Relaxed structures: CdHgZn3S5

In CdHgZn3S5, every Cd atom was replaced by Be or Mg. Each began in the structure of CdHgZn3S5, and the atoms and the lattice relaxed within its symmetry.

CdHgZn3S5 (R3m), relaxed in SG4 (VASP):
{"group": "R3m", "cell": {"a": 3.91, "c": 48.596}, "sites": [["Cd", "3a", 0, 0, 0.7334], ["Hg", "3a", 0, 0, 0.2641], ["S", "3a", 0, 0, 0.088], ["S", "3a", 0, 0, 0.2125], ["S", "3a", 0, 0, 0.4833], ["S", "3a", 0, 0, 0.6818], ["S", "3a", 0, 0, 0.9531], ["Zn", "3a", 0, 0, 0.0006], ["Zn", "3a", 0, 0, 0.1354], ["Zn", "3a", 0, 0, 0.5311]]}

CdHgZn3S5 (R3m), relaxed in r2SCAN+D3(BJ)-ATM+SOC (our DFT code):
{"group": "R3m", "cell": {"a": 3.915, "c": 48.776}, "sites": [["Cd", "3a", 0, 0, 0.7334], ["Hg", "3a", 0, 0, 0.264], ["S", "3a", 0, 0, 0.088], ["S", "3a", 0, 0, 0.2127], ["S", "3a", 0, 0, 0.4835], ["S", "3a", 0, 0, 0.6818], ["S", "3a", 0, 0, 0.9531], ["Zn", "3a", 0, 0, 0.0004], ["Zn", "3a", 0, 0, 0.1354], ["Zn", "3a", 0, 0, 0.5312]]}

CdHgZn3S5 (R3m), relaxed in HSE06 (our DFT code):
{"group": "R3m", "cell": {"a": 3.959, "c": 48.998}, "sites": [["Cd", "3a", 0, 0, 0.2664], ["Hg", "3a", 0, 0, 0.7355], ["S", "3a", 0, 0, 0.0473], ["S", "3a", 0, 0, 0.3181], ["S", "3a", 0, 0, 0.5167], ["S", "3a", 0, 0, 0.7871], ["S", "3a", 0, 0, 0.9125], ["Zn", "3a", 0, 0, 0.4687], ["Zn", "3a", 0, 0, 0.8647], ["Zn", "3a", 0, 0, 0.9996]]}

BeHgZn3S5 (R3m), relaxed in PBEsol (our DFT code):
{"group": "R3m", "cell": {"a": 3.764, "c": 47.189}, "sites": [["Be", "3a", 0, 0, 0.7341], ["Hg", "3a", 0, 0, 0.2648], ["S", "3a", 0, 0, 0.0804], ["S", "3a", 0, 0, 0.2125], ["S", "3a", 0, 0, 0.4799], ["S", "3a", 0, 0, 0.6898], ["S", "3a", 0, 0, 0.9576], ["Zn", "3a", 0, 0, 0.0061], ["Zn", "3a", 0, 0, 0.1294], ["Zn", "3a", 0, 0, 0.5288]]}

BeHgZn3S5 (R3m), relaxed in SG4 (VASP):
{"group": "R3m", "cell": {"a": 3.761, "c": 47.209}, "sites": [["Be", "3a", 0, 0, 0.7341], ["Hg", "3a", 0, 0, 0.2648], ["S", "3a", 0, 0, 0.0803], ["S", "3a", 0, 0, 0.2124], ["S", "3a", 0, 0, 0.4798], ["S", "3a", 0, 0, 0.69], ["S", "3a", 0, 0, 0.9577], ["Zn", "3a", 0, 0, 0.0062], ["Zn", "3a", 0, 0, 0.1292], ["Zn", "3a", 0, 0, 0.5287]]}

BeHgZn3S5 (R3m), relaxed in HSE06 (our DFT code):
{"group": "R3m", "cell": {"a": 3.809, "c": 47.567}, "sites": [["Be", "3a", 0, 0, 0.7337], ["Hg", "3a", 0, 0, 0.2653], ["S", "3a", 0, 0, 0.0802], ["S", "3a", 0, 0, 0.2128], ["S", "3a", 0, 0, 0.4799], ["S", "3a", 0, 0, 0.6898], ["S", "3a", 0, 0, 0.9573], ["Zn", "3a", 0, 0, 0.0061], ["Zn", "3a", 0, 0, 0.1293], ["Zn", "3a", 0, 0, 0.529]]}

MgHgZn3S5 (R3m), relaxed in SG4 (VASP):
{"group": "R3m", "cell": {"a": 3.888, "c": 48.14}, "sites": [["Hg", "3a", 0, 0, 0.2644], ["Mg", "3a", 0, 0, 0.7344], ["S", "3a", 0, 0, 0.0858], ["S", "3a", 0, 0, 0.2123], ["S", "3a", 0, 0, 0.4823], ["S", "3a", 0, 0, 0.6836], ["S", "3a", 0, 0, 0.954], ["Zn", "3a", 0, 0, 0.0019], ["Zn", "3a", 0, 0, 0.1339], ["Zn", "3a", 0, 0, 0.5306]]}

MgHgZn3S5 (R3m), relaxed in r2SCAN+D3(BJ)-ATM+SOC (our DFT code):
{"group": "R3m", "cell": {"a": 3.891, "c": 48.248}, "sites": [["Hg", "3a", 0, 0, 0.2643], ["Mg", "3a", 0, 0, 0.7344], ["S", "3a", 0, 0, 0.0857], ["S", "3a", 0, 0, 0.2124], ["S", "3a", 0, 0, 0.4824], ["S", "3a", 0, 0, 0.6838], ["S", "3a", 0, 0, 0.954], ["Zn", "3a", 0, 0, 0.0019], ["Zn", "3a", 0, 0, 0.1338], ["Zn", "3a", 0, 0, 0.5307]]}

MgHgZn3S5 (R3m), held on the lattice of CdHgZn3S5, relaxed in r2SCAN (our DFT code):
{"group": "R3m", "cell": {"a": 3.934, "c": 48.996}, "sites": [["Hg", "3a", 0, 0, 0.2644], ["Mg", "3a", 0, 0, 0.7345], ["S", "3a", 0, 0, 0.0857], ["S", "3a", 0, 0, 0.2124], ["S", "3a", 0, 0, 0.4824], ["S", "3a", 0, 0, 0.6839], ["S", "3a", 0, 0, 0.9541], ["Zn", "3a", 0, 0, 0.0018], ["Zn", "3a", 0, 0, 0.1337], ["Zn", "3a", 0, 0, 0.5305]]}

MgHgZn3S5 (R3m), held on the lattice of CdHgZn3S5, relaxed in PBEsol (our DFT code):
{"group": "R3m", "cell": {"a": 3.908, "c": 48.565}, "sites": [["Hg", "3a", 0, 0, 0.7356], ["Mg", "3a", 0, 0, 0.2656], ["S", "3a", 0, 0, 0.0462], ["S", "3a", 0, 0, 0.3165], ["S", "3a", 0, 0, 0.5175], ["S", "3a", 0, 0, 0.7875], ["S", "3a", 0, 0, 0.914], ["Zn", "3a", 0, 0, 0.4693], ["Zn", "3a", 0, 0, 0.866], ["Zn", "3a", 0, 0, 0.9985]]}

MgHgZn3S5 (R3m), held on the lattice of CdHgZn3S5, relaxed in SG4 (VASP):
{"group": "R3m", "cell": {"a": 3.91, "c": 48.596}, "sites": [["Hg", "3a", 0, 0, 0.7356], ["Mg", "3a", 0, 0, 0.2656], ["S", "3a", 0, 0, 0.0461], ["S", "3a", 0, 0, 0.3164], ["S", "3a", 0, 0, 0.5176], ["S", "3a", 0, 0, 0.7876], ["S", "3a", 0, 0, 0.9141], ["Zn", "3a", 0, 0, 0.4694], ["Zn", "3a", 0, 0, 0.8661], ["Zn", "3a", 0, 0, 0.9983]]}

MgHgZn3S5 (R3m), held on the lattice of CdHgZn3S5, relaxed in HSE06 (our DFT code):
{"group": "R3m", "cell": {"a": 3.96, "c": 48.997}, "sites": [["Hg", "3a", 0, 0, 0.7351], ["Mg", "3a", 0, 0, 0.2656], ["S", "3a", 0, 0, 0.0464], ["S", "3a", 0, 0, 0.3162], ["S", "3a", 0, 0, 0.5176], ["S", "3a", 0, 0, 0.7872], ["S", "3a", 0, 0, 0.9147], ["Zn", "3a", 0, 0, 0.4692], ["Zn", "3a", 0, 0, 0.8663], ["Zn", "3a", 0, 0, 0.9983]]}
